Computed properties of AgPd2CuSn2 (P-3m1)

This crystal was derived from AgPd2AuSn2 (P-3m1; itself made from Pd3AuSn2 by substitution) by replacing Au by Cu.

How was it computed?
The geometry is from PBEsol (VASP, 500 eV cutoff) under symmetry constraints. Values from the machine-learned potential PET-OMat-S follow a separate relaxation.

Computing times, on virtual CPUs of a shared server
Method | k-points | Work | Runs | Total CPU time
PBEsol (VASP) | 9×9×7 | 6 cells of 6 atoms, relaxed | 47 | 1.7 h
PET-OMat-S | n/a | 6 cells of 6 atoms, relaxed, some with phonons and elastic constants | 125 | 0.8 min
This crystal was computed as one of a series. A total includes any relaxation, mostly from another method's geometry, and further runs for band edges, spin states, other properties or references, whose cells and meshes can differ.

A machine-learned potential finds that this structure, once disturbed, distorts and gains at least 34 meV per atom. The density of states is a broadened average over interpolated bands, and can be 20% or more from the value at the Fermi level itself.

Where are the atoms?
The crystal is trigonal, P-3m1 (No. 164), with a = 4.577 Å, c = 5.535 Å. Its sites are Pd 2d (2/3, 1/3, 0.230); Ag 1a (0, 0, 0); Sn 2d (1/3, 2/3, 0.277); Cu 1b (0, 0, 1/2).

What does the calculation predict?
Property | PBEsol | PET-OMat-S
Formation energy (eV/atom) | −0.277 | −0.249
Volume per atom (Å³) | 16.73 | 17.61
Density of states at E_F (states/eV per atom) | 0.28 | n/a

It has no band gap in PBEsol.

What is known of its stability?
At 0 K, PET-OMat-S finds almost no stiffness against one strain.